Relaxed structures: Ti3RhCo8

In Ti3RhCo8, a fraction x of the Co atoms was replaced by Ir. Every composition used one cell of 12 atoms with 8 of these sites, and the atoms and the lattice relaxed.

Ti3RhCo8 (P2/m), spin-polarized, relaxed in PBEsol (doubtful: two programs disagree under PBEsol):
{"group": "P2/m", "cell": {"a": 5.046, "b": 3.555, "c": 7.969, "beta": 108.35}, "sites": [["Co", "1d", 0.5, 0, 0], ["Co", "1f", 0, 0.5, 0.5], ["Co", "2m", 0.1573, 0, 0.3279], ["Co", "2n", 0.167, 0.5, 0.8345], ["Co", "2n", 0.3302, 0.5, 0.1604], ["Rh", "1h", 0.5, 0.5, 0.5], ["Ti", "1a", 0, 0, 0], ["Ti", "2m", 0.33, 0, 0.6723]]}

Ti3RhCo8 (P2/m), spin-polarized, relaxed in r2SCAN+rVV10 (doubtful):
{"group": "P2/m", "cell": {"a": 5.143, "b": 3.581, "c": 8.046, "beta": 107.07}, "sites": [["Co", "1d", 0.5, 0, 0], ["Co", "1f", 0, 0.5, 0.5], ["Co", "2m", 0.153, 0, 0.3271], ["Co", "2n", 0.1693, 0.5, 0.8338], ["Co", "2n", 0.3271, 0.5, 0.1594], ["Rh", "1h", 0.5, 0.5, 0.5], ["Ti", "1a", 0, 0, 0], ["Ti", "2m", 0.3384, 0, 0.6715]]}

Ti3RhCo5Ir3 (P2/m), relaxed in PBEsol (doubtful: two programs disagree under PBEsol):
{"group": "P2/m", "cell": {"a": 5.224, "b": 3.639, "c": 8.23, "beta": 108.07}, "sites": [["Co", "1d", 0.5, 0, 0], ["Co", "2m", 0.1589, 0, 0.3285], ["Co", "2n", 0.1667, 0.5, 0.8331], ["Ir", "1f", 0, 0.5, 0.5], ["Ir", "2n", 0.33, 0.5, 0.1605], ["Rh", "1h", 0.5, 0.5, 0.5], ["Ti", "1a", 0, 0, 0], ["Ti", "2m", 0.3304, 0, 0.6722]]}

Ti3RhCo5Ir3 (P2/m), relaxed in HSE06:
{"group": "P2/m", "cell": {"a": 5.25, "b": 3.614, "c": 8.268, "beta": 108.02}, "sites": [["Co", "1d", 0.5, 0, 0], ["Co", "2m", 0.1716, 0, 0.3274], ["Co", "2n", 0.3346, 0.5, 0.1665], ["Ir", "1h", 0.5, 0.5, 0.5], ["Ir", "2n", 0.1681, 0.5, 0.8388], ["Rh", "1f", 0, 0.5, 0.5], ["Ti", "1a", 0, 0, 0], ["Ti", "2m", 0.341, 0, 0.672]]}

Ti3RhCo5Ir3 (P2/m), relaxed in HSE12s:
{"group": "P2/m", "cell": {"a": 5.269, "b": 3.586, "c": 8.279, "beta": 107.62}, "sites": [["Co", "1d", 0.5, 0, 0], ["Co", "2m", 0.1731, 0, 0.3278], ["Co", "2n", 0.3356, 0.5, 0.1658], ["Ir", "1h", 0.5, 0.5, 0.5], ["Ir", "2n", 0.1661, 0.5, 0.8386], ["Rh", "1f", 0, 0.5, 0.5], ["Ti", "1a", 0, 0, 0], ["Ti", "2m", 0.3386, 0, 0.6711]]}

Ti3RhCo4Ir4 (P2/m), spin-polarized, relaxed in r2SCAN+rVV10:
{"group": "P2/m", "cell": {"a": 5.288, "b": 3.756, "c": 8.391, "beta": 107.75}, "sites": [["Co", "1d", 0.5, 0, 0], ["Co", "1h", 0.5, 0.5, 0.5], ["Co", "2n", 0.3434, 0.5, 0.1624], ["Ir", "2m", 0.1885, 0, 0.3324], ["Ir", "2n", 0.1675, 0.5, 0.8389], ["Rh", "1f", 0, 0.5, 0.5], ["Ti", "1a", 0, 0, 0], ["Ti", "2m", 0.3247, 0, 0.664]]}

Ti3RhCo2Ir6 (P2/m), relaxed in PBEsol (doubtful: two programs disagree under PBEsol):
{"group": "P2/m", "cell": {"a": 5.322, "b": 3.791, "c": 8.358, "beta": 107.43}, "sites": [["Co", "2n", 0.3374, 0.5, 0.1667], ["Ir", "1d", 0.5, 0, 0], ["Ir", "1h", 0.5, 0.5, 0.5], ["Ir", "2m", 0.1731, 0, 0.3279], ["Ir", "2n", 0.1658, 0.5, 0.8383], ["Rh", "1f", 0, 0.5, 0.5], ["Ti", "1a", 0, 0, 0], ["Ti", "2m", 0.3339, 0, 0.669]]}

Ti3RhCo2Ir6 (P2/m), relaxed in HSE06:
{"group": "P2/m", "cell": {"a": 5.32, "b": 3.804, "c": 8.327, "beta": 106.89}, "sites": [["Co", "2n", 0.3377, 0.5, 0.1663], ["Ir", "1d", 0.5, 0, 0], ["Ir", "1h", 0.5, 0.5, 0.5], ["Ir", "2m", 0.1738, 0, 0.3273], ["Ir", "2n", 0.1652, 0.5, 0.8383], ["Rh", "1f", 0, 0.5, 0.5], ["Ti", "1a", 0, 0, 0], ["Ti", "2m", 0.3323, 0, 0.6683]]}

Ti3RhCo2Ir6 (P2/m), relaxed in HSE12s:
{"group": "P2/m", "cell": {"a": 5.307, "b": 3.805, "c": 8.286, "beta": 106.49}, "sites": [["Co", "2n", 0.3382, 0.5, 0.1663], ["Ir", "1d", 0.5, 0, 0], ["Ir", "1h", 0.5, 0.5, 0.5], ["Ir", "2m", 0.1743, 0, 0.3273], ["Ir", "2n", 0.1647, 0.5, 0.838], ["Rh", "1f", 0, 0.5, 0.5], ["Ti", "1a", 0, 0, 0], ["Ti", "2m", 0.3299, 0, 0.6675]]}

Ti3RhIr8 (P2/m), relaxed in PBEsol:
{"group": "P2/m", "cell": {"a": 5.416, "b": 3.83, "c": 8.558, "beta": 108.32}, "sites": [["Ir", "1d", 0.5, 0, 0], ["Ir", "1f", 0, 0.5, 0.5], ["Ir", "2m", 0.1662, 0, 0.333], ["Ir", "2n", 0.1669, 0.5, 0.8327], ["Ir", "2n", 0.3324, 0.5, 0.1666], ["Rh", "1h", 0.5, 0.5, 0.5], ["Ti", "1a", 0, 0, 0], ["Ti", "2m", 0.3335, 0, 0.6666]]}

Ti3RhIr8 (P2/m), relaxed in r2SCAN+rVV10:
{"group": "P2/m", "cell": {"a": 5.427, "b": 3.836, "c": 8.576, "beta": 108.34}, "sites": [["Ir", "1d", 0.5, 0, 0], ["Ir", "1f", 0, 0.5, 0.5], ["Ir", "2m", 0.1664, 0, 0.333], ["Ir", "2n", 0.1668, 0.5, 0.8326], ["Ir", "2n", 0.3325, 0.5, 0.1666], ["Rh", "1h", 0.5, 0.5, 0.5], ["Ti", "1a", 0, 0, 0], ["Ti", "2m", 0.3334, 0, 0.6667]]}

Ti3RhIr8 (P2/m), relaxed in HSE06:
{"group": "P2/m", "cell": {"a": 5.419, "b": 3.829, "c": 8.567, "beta": 108.41}, "sites": [["Ir", "1d", 0.5, 0, 0], ["Ir", "1f", 0, 0.5, 0.5], ["Ir", "2m", 0.1666, 0, 0.3332], ["Ir", "2n", 0.1666, 0.5, 0.8327], ["Ir", "2n", 0.3328, 0.5, 0.1667], ["Rh", "1h", 0.5, 0.5, 0.5], ["Ti", "1a", 0, 0, 0], ["Ti", "2m", 0.3329, 0, 0.6671]]}

Ti3RhIr8 (P2/m), relaxed in HSE12s:
{"group": "P2/m", "cell": {"a": 5.405, "b": 3.821, "c": 8.546, "beta": 108.41}, "sites": [["Ir", "1d", 0.5, 0, 0], ["Ir", "1h", 0.5, 0.5, 0.5], ["Ir", "2m", 0.1664, 0, 0.3332], ["Ir", "2n", 0.1663, 0.5, 0.8333], ["Ir", "2n", 0.3338, 0.5, 0.1673], ["Rh", "1f", 0, 0.5, 0.5], ["Ti", "1a", 0, 0, 0], ["Ti", "2m", 0.3343, 0, 0.6671]]}
